Crystal record: HfV5 (P-3m1)

HfV5 was modelled from NbV5 (P-3m1) by replacing Nb by Hf.

How was it computed?
The geometry is from r2SCAN (500 eV cutoff) under symmetry constraints. Values from the hybrid HSE06 follow a separate relaxation.

Computing times, on virtual CPUs of a shared AMD EPYC server
Method | k-points | One run
r2SCAN | 10×10×7 | 42 s on 1 CPU
r2SCAN+SOC | 10×10×7 | 58 s on 2 CPUs
HSE06 | 8×8×6 | 41 s on 4 CPUs
One run is the wall time to compute the 6-atom cell from scratch, at fixed geometry with those k-points, plus any analysis of its bands, orbitals and charges, which differs between methods.

The plasma energy is the unscreened one, from the bands' slopes on the Fermi surface, which was sampled on a fine grid of its own, and not on the k-mesh. It is not the plasmon's energy, which is shifted by transitions between bands. Among metals that have been measured, Drude fits to optical data mostly come within 10% of such values for simple and noble metals. They are up to about 40% lower for transition metals and their compounds, and lower still for strongly correlated ones. The mean over directions is a root mean square. Spin-orbit coupling can matter with Hf: in tests on metals with 5d elements, it lowered the plasma energy by 5% typically and 17% at most. The product ρλ of resistivity and mean free path follows from the Fermi surface alone, which was sampled on a fine grid of its own, and not on the k-mesh. It assumes one mean free path λ for all electrons, and gives neither ρ nor λ by itself. The smaller it is, the less resistivity a thin film's or wire's surfaces add. As a guide to real films it is rough: among metals that have been measured, fits to resistivity against thickness match it for some, and are larger for most, at times tenfold. The mean over directions is a harmonic one. Spin-orbit coupling can matter with Hf: in tests on W and Pt, it raised ρλ by 10 to 25%. HSE06 tends to make a metal's bands too wide and its moments too large, so a GGA is often nearer to measurement.

What does the calculation predict?
Method | Formation energy (eV/atom) | Volume per atom (Å³) | Drude plasma energy (mean over directions), in eV | Resistivity times mean free path, ρλ (mean over directions), in 10⁻¹⁶ Ω m²
r2SCAN | 0.128 | 14.70 | 4.02 | 8.48
HSE06 | 0.141 | 14.63 | n/a | n/a

It has no band gap in r2SCAN, and the states at the Fermi level are mainly V d. It has none in HSE06 either.

What is known of its stability?
At 0 K, r2SCAN finds an imaginary vibration in a supercell of 192 atoms, which may only come from too few k-points, though PBEsol in a DFT program finds no imaginary vibration in a supercell of 192 atoms. In r2SCAN it is unstable against its elements.

Where are the atoms?
The crystal is trigonal (P-3m1). Its primitive cell in extended XYZ format, in Å:
6
Lattice="4.2772 0 0 -2.1386 3.7042 0 0 0 5.5676" pbc="T T T"
V 0 0 2.784
V 0 2.469 1.159
V 2.139 1.235 4.409
V 0 2.469 3.701
V 2.139 1.235 1.866
Hf 0 0 0